Monoclinic VMoSi3Ge from first principles

VMoSi3Ge was built from VMoSi4 (C2/m) by replacing 25% of the Si by Ge in an ordered pattern.

We optimised the atoms and lattice with plane-wave r2SCAN in our DFT code, keeping the symmetry. For comparison we relaxed it with the hybrid HSE12 (our DFT code), PBEsol (our DFT code) and the machine-learned potential PET-OMat-S.

Computing times, on virtual CPUs of a shared AMD EPYC server
Method | k-points | One run
r2SCAN (our DFT code) | 12×12×6 | 1.8 min on 1 CPU
PBEsol (our DFT code) | 12×12×6 | 72 s on 1 CPU
MS-PBEl (VASP) | 12×12×6 | not given
r2SCAN (our DFT code, second run) | 12×12×6 | 64 s on 1 CPU
HSE12 (our DFT code) | 10×10×5 | 91 s on 4 CPUs
PET-OMat-S | n/a | under 1 s on 1 CPU
One run is the wall time to compute the 6-atom cell from scratch, at fixed geometry with those k-points, plus any analysis of its bands, orbitals and charges, which differs between methods.

HSE12 tends to make a metal's bands too wide and its moments too large, so a GGA is often nearer to measurement. HSE12 is a refit of the screened hybrid HSE06, with more exact exchange. The density of states is a broadened average over interpolated bands, and can be 20% or more from the value at the Fermi level itself.

The crystal is monoclinic (Cm). Its primitive cell in POSCAR format:
VMoSi3Ge
1.0
4.247 -1.6001 -0.0006
4.247 1.6001 -0.0006
-2.3897 0 5.9279
Ge Si V Mo
1 3 1 1
Direct
0.3329 0.3329 0.1599
0.6629 0.6629 0.8294
0.3374 0.3374 0.6745
0.664 0.664 0.3341
0.001 0.001 0.9977
0.0018 0.0018 0.5044

Property | r2SCAN | HSE12 | PBEsol | PET-OMat-S
Formation energy (eV/atom) | −0.325 | n/a | −0.466 | −0.354
Volume per atom (Å³) | 13.43 | 13.19 | 13.32 | 13.69
Bulk modulus (GPa) | n/a | n/a | 191 | 172
Density of states within 0.4 eV of E_F (states/eV per atom) | 0.32 | 0.26 | 0.34 | n/a
Shear modulus (GPa) | n/a | n/a | 153 | 137
Debye temperature from elasticity (K) | n/a | n/a | 682 | 648

It has no band gap in r2SCAN, and the states at the Fermi level are mainly V d and Mo d. It has none in HSE12 either.

At 0 K, r2SCAN finds no imaginary vibration at the zone centre. Its r2SCAN energy of mixing from VMoSi4 and VMoGe4 in the C2/m structure is +20 meV/atom.